Relaxed structures: PbCd3S4

One point defect at a time was put into PbCd3S4: Cd-on-Pb antisite; O interstitial. The perfect cell has 32 atoms. Its lattice was held, and the atoms relaxed.

PbCd3S4 (Pm), relaxed in r2SCAN:
{"group": "Pm", "cell": {"a": 7.13, "b": 4.179, "c": 7.34, "beta": 95.83}, "sites": [["Cd", "1a", 0.0124, 0, 0.3406], ["Cd", "1b", 0.5036, 0.5, 0.1539], ["Cd", "1b", 0.9882, 0.5, 0.8585], ["Pb", "1a", 0.4767, 0, 0.6299], ["S", "1a", 0.0807, 0, 0.6932], ["S", "1a", 0.6575, 0, 0.2938], ["S", "1b", 0.1475, 0.5, 0.1914], ["S", "1b", 0.6255, 0.5, 0.8388]]}

PbCd3S4 (Pm), relaxed in r2SCAN+rVV10:
{"group": "Pm", "cell": {"a": 7.161, "b": 4.15, "c": 7.168, "beta": 98.15}, "sites": [["Cd", "1a", 0.0144, 0, 0.3501], ["Cd", "1b", 0.5009, 0.5, 0.1429], ["Cd", "1b", 0.9828, 0.5, 0.8661], ["Pb", "1a", 0.4662, 0, 0.6097], ["S", "1a", 0.0876, 0, 0.7113], ["S", "1a", 0.6626, 0, 0.2868], ["S", "1b", 0.1557, 0.5, 0.2078], ["S", "1b", 0.6217, 0.5, 0.8253]]}

A neutral Cd-on-Pb antisite in PbCd3S4 (Pm), 32-atom cell, relaxed in r2SCAN:
32
Lattice="-6.739 0 6.9755 7.5026 0 7.6851 7.1208 8.3575 0.3548" pbc="T T T"
S 4.419 6.267 1.445
S 0.66 0 2.265
Pb 3.569 4.064 2.818
S -2.427 0 4.699
Cd 0.174 0 4.778
Cd 0.306 4.159 4.91
Cd 7.427 4.199 5.264
S 5.003 0 5.357
S 4.895 4.181 5.397
S 1.317 2.021 5.988
Cd -3.241 2.056 5.983
S 1.314 6.227 6.085
Cd 3.88 6.301 6.338
S 8.438 6.336 6.343
Cd 3.903 2.054 6.371
Cd 11.023 6.303 6.726
S -2.091 1.957 8.28
Cd 0.502 2.013 8.447
Cd 0.254 6.237 8.439
S 5.029 6.401 8.635
S 4.801 2.09 8.775
Cd 7.375 2.121 8.794
Cd 7.622 6.344 8.802
S 1.074 4.162 9.68
Pb -3.201 0 9.825
S 1.448 0 9.757
Cd 4.041 0 10.02
S 8.195 4.196 10.035
Pb 3.951 4.294 10.148
Cd 0.805 0 12.269
S 5.277 4.177 12.727
S 1.696 2.131 13.415

A neutral Cd-on-Pb antisite in PbCd3S4 (Pm), 32-atom cell, relaxed in PBEsol:
32
Lattice="-6.6961 0 6.9387 7.4051 0 7.5963 7.0506 8.2928 0.3288" pbc="T T T"
S 4.376 6.232 1.4
S 0.645 0 2.263
Pb 3.534 4.032 2.763
S -2.418 0 4.664
Cd 0.16 0 4.751
Cd 0.29 4.129 4.88
Cd 7.34 4.164 5.209
S 4.928 0 5.282
S 4.824 4.147 5.323
Cd -3.231 2.04 5.929
S 1.276 2.008 5.951
S 1.274 6.182 6.047
Cd 3.837 2.038 6.288
Cd 3.82 6.252 6.258
S 8.327 6.285 6.28
Cd 10.888 6.255 6.617
S -2.086 1.945 8.199
Cd 0.475 1.997 8.388
Cd 0.225 6.19 8.379
S 4.965 6.348 8.528
S 4.73 2.061 8.668
Cd 7.276 2.103 8.708
Cd 7.526 6.296 8.716
S 1.033 4.131 9.613
Pb -3.198 0 9.736
S 1.403 0 9.688
Cd 3.973 0 9.915
S 8.084 4.161 9.942
Pb 3.888 4.261 10.031
Cd 0.753 0 12.174
S 5.178 4.146 12.591
S 1.629 2.111 13.314

A neutral Cd-on-Pb antisite in PbCd3S4 (Pm), 32-atom cell, relaxed in r2SCAN+rVV10:
32
Lattice="-6.6142 0 6.6594 7.6739 0 7.6364 7.1441 8.2991 0.4885" pbc="T T T"
S 4.442 6.183 1.553
S 0.73 0 2.101
Pb 3.569 4.018 2.94
S -2.32 0 4.569
Cd 0.255 0 4.602
Cd 0.423 4.118 4.746
Cd 7.567 4.181 5.234
S 5.166 0 5.35
S 5.061 4.161 5.397
Cd -3.138 2.046 5.842
S 1.482 1.992 5.765
S 1.483 6.171 5.86
Cd 4.033 2.045 6.326
Cd 4.006 6.253 6.33
S 8.626 6.307 6.254
Cd 11.177 6.254 6.815
S -1.947 1.938 8.11
Cd 0.64 1.991 8.206
Cd 0.381 6.186 8.18
S 5.197 6.362 8.598
S 4.972 2.116 8.701
Cd 7.525 2.113 8.669
Cd 7.784 6.308 8.695
S 1.292 4.137 9.347
S 1.673 0 9.441
Pb -3.083 0 9.643
S 8.436 4.162 9.835
Cd 4.24 0 9.889
Pb 4.099 4.281 10.088
Cd 1.078 0 11.938
S 5.591 4.138 12.545
S 2.013 2.128 13.008

A neutral O interstitial in PbCd3S4 (Pm), 32-atom cell, relaxed in r2SCAN:
33
Lattice="-6.739 0 6.9755 7.5026 0 7.6851 7.1208 8.3575 0.3548" pbc="T T T"
S 4.585 6.257 1.42
Pb 3.674 4.045 2.707
S 7.901 8.326 2.748
Cd 0.406 4.217 4.926
Cd 7.567 4.115 5.33
S 5.03 4.201 5.251
S 4.99 8.204 5.327
Cd 7.527 8.319 5.281
S 12.151 8.335 5.605
Cd -3.224 2.089 5.675
S 1.442 2.089 5.996
S 1.41 6.276 6.095
Cd 4.011 2.089 6.162
Cd 3.955 6.173 6.414
S 8.53 6.26 6.45
Cd 11.076 6.363 6.769
S -1.97 2.089 8.042
Cd 0.573 2.089 8.436
S 4.983 2.089 8.526
Cd 0.418 6.252 8.474
S 4.967 6.279 8.75
Cd 7.539 6.284 8.828
Cd 7.528 2.089 8.943
Pb -3.065 0.133 9.682
S 1.296 4.194 9.729
S 8.283 4.21 10.078
S 8.417 8.342 10.083
Pb 4.036 0.22 10.227
Pb 4.036 3.959 10.227
O 3.565 2.089 11.183
Cd 0.828 0.064 12.305
S 5.371 4.332 12.657
S 1.689 2.089 13.58

A neutral O interstitial in PbCd3S4 (Pm), 32-atom cell, relaxed in PBEsol:
33
Lattice="-6.6961 0 6.9387 7.4051 0 7.5963 7.0506 8.2928 0.3288" pbc="T T T"
S 4.535 6.211 1.384
Pb 3.636 3.999 2.654
S 7.82 8.265 2.712
Cd 0.392 4.182 4.894
S 4.957 4.171 5.178
Cd 7.443 8.257 5.223
Cd 7.477 4.084 5.265
S 4.926 8.14 5.271
S 12.008 8.268 5.507
Cd -3.207 2.073 5.634
S 1.406 2.073 5.957
Cd 3.952 2.073 6.085
S 1.368 6.23 6.054
Cd 3.89 6.124 6.337
S 8.418 6.209 6.383
Cd 10.941 6.315 6.666
S -1.955 2.073 7.952
Cd 0.557 2.073 8.379
S 4.908 2.073 8.43
Cd 0.383 6.207 8.409
S 4.89 6.228 8.651
Cd 7.433 6.232 8.738
Cd 7.425 2.073 8.844
Pb -3.06 0.147 9.593
S 1.244 4.169 9.655
S 8.174 4.174 9.98
S 8.295 8.271 9.984
Pb 3.97 0.204 10.12
Pb 3.97 3.943 10.12
O 3.473 2.073 11.078
Cd 0.78 0.063 12.204
S 5.28 4.3 12.539
S 1.633 2.073 13.463

A neutral O interstitial in PbCd3S4 (Pm), 32-atom cell, relaxed in r2SCAN+rVV10:
33
Lattice="-6.6142 0 6.6594 7.6739 0 7.6364 7.1441 8.2991 0.4885" pbc="T T T"
S 4.602 6.154 1.506
Pb 3.667 3.983 2.81
S 7.963 8.235 2.771
Cd 0.492 4.189 4.801
S 5.207 4.194 5.206
Cd 7.727 4.068 5.344
S 5.115 8.172 5.304
Cd 7.636 8.26 5.289
Cd -3.145 2.075 5.523
S 1.601 2.075 5.789
S 1.565 6.226 5.902
Cd 4.154 2.075 6.042
Cd 4.073 6.132 6.348
S 8.709 6.223 6.39
Cd 11.217 6.317 6.836
S -1.793 2.075 7.852
Cd 0.751 2.075 8.227
Cd 0.54 6.17 8.251
S 5.183 2.075 8.366
S 5.132 6.295 8.654
Cd 7.684 6.278 8.74
Cd 7.674 2.075 8.943
S 1.549 4.161 9.446
Pb -2.948 0.166 9.469
S 8.492 4.214 9.919
S 8.693 8.287 9.934
Pb 4.258 0.205 10.048
Pb 4.258 3.945 10.048
O 3.773 2.075 10.984
Cd 1.113 0.082 12.004
S 5.737 8.254 12.354
S 5.645 4.277 12.452
S 1.961 2.075 13.288
